Relaxed structures: Si3N4

Biaxial strain was applied to Si3N4 in the (0001) plane. Positive strain is tensile. The atoms and the rest of the lattice relaxed, so that the only stress is the imposed one.

Si3N4 (P31c), -1.2% biaxial strain in the (0001) plane, relaxed in PBEsol:
{"group": "P31c", "cell": {"a": 7.678, "c": 5.674}, "sites": [["N", "2a", 0, 0, 0.4897], ["N", "2b", "1/3", "2/3", 0.1382], ["N", "6c", 0.0011, 0.318, 0.2362], ["N", "6c", 0.0453, 0.6559, 0.4681], ["Si", "6c", 0.0812, 0.5714, 0.1965], ["Si", "6c", 0.0844, 0.2539, 0.4886]]}

Si3N4 (P31c), -3.6% biaxial strain in the (0001) plane, relaxed in PBEsol:
{"group": "P31c", "cell": {"a": 7.491, "c": 5.766}, "sites": [["N", "2a", 0, 0, 0.49], ["N", "2b", "1/3", "2/3", 0.1351], ["N", "6c", 0.0049, 0.3208, 0.7382], ["N", "6c", 0.0461, 0.6561, 0.4668], ["Si", "6c", 0.0785, 0.573, 0.1972], ["Si", "6c", 0.0807, 0.255, 0.4881]]}

Si3N4 (P31c), -3.6% biaxial strain in the (0001) plane, other dimensions held, relaxed in PBEsol:
{"group": "P31c", "cell": {"a": 7.491, "c": 5.633}, "sites": [["N", "2a", 0, 0, 0.4933], ["N", "2b", "1/3", "2/3", 0.1286], ["N", "6c", 0.0064, 0.3231, 0.741], ["N", "6c", 0.0459, 0.6572, 0.4655], ["Si", "6c", 0.0798, 0.5726, 0.1947], ["Si", "6c", 0.0817, 0.2546, 0.4901]]}
